Relaxed structures: NiMoP2

In NiMoP2, one Mo atom in 8 was replaced by Mn, Nb or W. All runs used one cell of 32 atoms, in which the atoms and the lattice relaxed.

Mn substituting for Mo in NiMoP2 (P63/mmc), 1 in 8, spin-polarized, relaxed in PBE:
{"group": "P-6m2", "cell": {"a": 6.692, "c": 11.125}, "sites": [["Mn", "1a", 0, 0, 0], ["Mo", "1b", 0, 0, 0.5], ["Mo", "3j", 0.004, 0.502, 0], ["Mo", "3k", 0.5012, 0.0024, 0.5], ["Ni", "2g", 0, 0, 0.2499], ["Ni", "6n", 0.5004, 0.0009, 0.2493], ["P", "2h", "1/3", "2/3", 0.1383], ["P", "2i", "2/3", "1/3", 0.3594], ["P", "6n", 0.1666, 0.3332, 0.362], ["P", "6n", 0.3251, 0.1625, 0.1324]]}

Nb substituting for Mo in NiMoP2 (P63/mmc), 1 in 8, relaxed in PBE:
{"group": "P-6m2", "cell": {"a": 6.709, "c": 11.196}, "sites": [["Mo", "1b", 0, 0, 0.5], ["Mo", "3j", 0.5005, 0.001, 0], ["Mo", "3k", 0.0013, 0.5007, 0.5], ["Nb", "1a", 0, 0, 0], ["Ni", "2g", 0, 0, 0.2521], ["Ni", "6n", 0.5005, 0.001, 0.2509], ["P", "2h", "1/3", "2/3", 0.1377], ["P", "2i", "2/3", "1/3", 0.3638], ["P", "6n", 0.1667, 0.3334, 0.3623], ["P", "6n", 0.3357, 0.1678, 0.1392]]}

W substituting for Mo in NiMoP2 (P63/mmc), 1 in 8, relaxed in PBE:
{"group": "P-6m2", "cell": {"a": 6.696, "c": 11.186}, "sites": [["Mo", "1b", 0, 0, 0.5], ["Mo", "3j", 0.0022, 0.5011, 0], ["Mo", "3k", 0.0005, 0.5003, 0.5], ["Ni", "2g", 0, 0, 0.2505], ["Ni", "6n", 0.5003, 0.0005, 0.2501], ["P", "2h", "1/3", "2/3", 0.1393], ["P", "2i", "2/3", "1/3", 0.363], ["P", "6n", 0.1666, 0.3332, 0.3623], ["P", "6n", 0.3337, 0.1669, 0.1373], ["W", "1a", 0, 0, 0]]}
